Relaxed structures: Ta2Nb2CuAgAl10

Biaxial strain was applied to Ta2Nb2CuAgAl10 in the (001) plane. Positive strain is tensile. The atoms and the rest of the lattice relaxed, so that the only stress is the imposed one.

Ta2Nb2CuAgAl10 (I4/mmm), relaxed in PBE (VASP):
{"group": "I4/mmm", "cell": {"a": 5.482, "c": 17.288}, "sites": [["Ag", "2b", 0, 0, 0.5], ["Al", "4d", 0, 0.5, 0.25], ["Al", "16m", 0.2477, 0.2477, 0.1215], ["Cu", "2a", 0, 0, 0], ["Nb", "4e", 0, 0, 0.2505], ["Ta", "4c", 0, 0.5, 0]]}

Ta2Nb2CuAgAl10 (I4/mmm), +1% biaxial strain in the (001) plane, relaxed in PBE (VASP):
{"group": "I4/mmm", "cell": {"a": 5.537, "c": 17.163}, "sites": [["Ag", "2b", 0, 0, 0.5], ["Al", "4d", 0, 0.5, 0.25], ["Al", "16m", 0.2473, 0.2473, 0.121], ["Cu", "2a", 0, 0, 0], ["Nb", "4e", 0, 0, 0.2505], ["Ta", "4c", 0, 0.5, 0]]}

Ta2Nb2CuAgAl10 (I4/mmm), +2% biaxial strain in the (001) plane, relaxed in PBE (VASP):
{"group": "I4/mmm", "cell": {"a": 5.592, "c": 17.046}, "sites": [["Ag", "2b", 0, 0, 0.5], ["Al", "4d", 0, 0.5, 0.25], ["Al", "16m", 0.2469, 0.2469, 0.1207], ["Cu", "2a", 0, 0, 0], ["Nb", "4e", 0, 0, 0.2506], ["Ta", "4c", 0, 0.5, 0]]}

Ta2Nb2CuAgAl10 (I4/mmm), +3% biaxial strain in the (001) plane, relaxed in PBE (VASP):
{"group": "I4/mmm", "cell": {"a": 5.647, "c": 16.924}, "sites": [["Ag", "2b", 0, 0, 0.5], ["Al", "4d", 0, 0.5, 0.25], ["Al", "16m", 0.2465, 0.2465, 0.1204], ["Cu", "2a", 0, 0, 0], ["Nb", "4e", 0, 0, 0.2506], ["Ta", "4c", 0, 0.5, 0]]}

Ta2Nb2CuAgAl10 (I4/mmm), +3% biaxial strain in the (001) plane, other dimensions held, relaxed in PBE (VASP):
{"group": "I4/mmm", "cell": {"a": 5.647, "c": 17.288}, "sites": [["Ag", "2b", 0, 0, 0.5], ["Al", "4d", 0, 0.5, 0.25], ["Al", "16m", 0.2469, 0.2469, 0.1202], ["Cu", "2a", 0, 0, 0], ["Nb", "4e", 0, 0, 0.2504], ["Ta", "4c", 0, 0.5, 0]]}
